Relaxed structures: MgSc3Ru2

In MgSc3Ru2, every Ru atom was replaced by Mn or Co. Each began in the structure of MgSc3Ru2, and the atoms and the lattice relaxed within its symmetry.

MgSc3Ru2 (P4/mmm), relaxed in PBEsol:
{"group": "P4/mmm", "cell": {"a": 3.207, "c": 10.745}, "sites": [["Mg", "1d", 0.5, 0.5, 0.5], ["Ru", "2h", 0.5, 0.5, 0.1519], ["Sc", "1a", 0, 0, 0], ["Sc", "2g", 0, 0, 0.285]]}

MgSc3Mn2 (P4/mmm), spin-polarized, unstable to distortion according to a learned potential, relaxed in r2SCAN (doubtful):
{"group": "P4/mmm", "cell": {"a": 3.432, "c": 10.599}, "sites": [["Mg", "1d", 0.5, 0.5, 0.5], ["Mn", "2h", 0.5, 0.5, 0.155], ["Sc", "1a", 0, 0, 0], ["Sc", "2g", 0, 0, 0.3099]]}

MgSc3Mn2 (P4/mmm), spin-polarized, unstable to distortion according to a learned potential, relaxed in HSE06 (doubtful):
{"group": "P4/mmm", "cell": {"a": 3.496, "c": 10.642}, "sites": [["Mg", "1d", 0.5, 0.5, 0.5], ["Mn", "2h", 0.5, 0.5, 0.1606], ["Sc", "1a", 0, 0, 0], ["Sc", "2g", 0, 0, 0.317]]}

MgSc3Co2 (P4/mmm), spin-polarized, relaxed in r2SCAN:
{"group": "P4/mmm", "cell": {"a": 3.178, "c": 10.898}, "sites": [["Co", "2h", 0.5, 0.5, 0.1489], ["Mg", "1d", 0.5, 0.5, 0.5], ["Sc", "1a", 0, 0, 0], ["Sc", "2g", 0, 0, 0.2827]]}

MgSc3Co2 (P4/mmm), spin-polarized, relaxed in HSE06:
{"group": "P4/mmm", "cell": {"a": 3.218, "c": 10.983}, "sites": [["Co", "2h", 0.5, 0.5, 0.1504], ["Mg", "1d", 0.5, 0.5, 0.5], ["Sc", "1a", 0, 0, 0], ["Sc", "2g", 0, 0, 0.2843]]}

MgSc3Mn2 (P4/mmm), held on the lattice of MgSc3Ru2, spin-polarized, relaxed in PBEsol:
{"group": "P4/mmm", "cell": {"a": 3.207, "c": 10.744}, "sites": [["Mg", "1d", 0.5, 0.5, 0.5], ["Mn", "2h", 0.5, 0.5, 0.143], ["Sc", "1a", 0, 0, 0], ["Sc", "2g", 0, 0, 0.2858]]}

MgSc3Mn2 (P4/mmm), held on the lattice of MgSc3Ru2, spin-polarized, relaxed in r2SCAN (doubtful):
{"group": "P4/mmm", "cell": {"a": 3.243, "c": 10.779}, "sites": [["Mg", "1d", 0.5, 0.5, 0.5], ["Mn", "2h", 0.5, 0.5, 0.1554], ["Sc", "1a", 0, 0, 0], ["Sc", "2g", 0, 0, 0.3083]]}

MgSc3Mn2 (P4/mmm), held on the lattice of MgSc3Ru2, spin-polarized, relaxed in HSE06 (doubtful):
{"group": "P4/mmm", "cell": {"a": 3.235, "c": 10.845}, "sites": [["Mg", "1d", 0.5, 0.5, 0.5], ["Mn", "2h", 0.5, 0.5, 0.1616], ["Sc", "1a", 0, 0, 0], ["Sc", "2g", 0, 0, 0.3165]]}
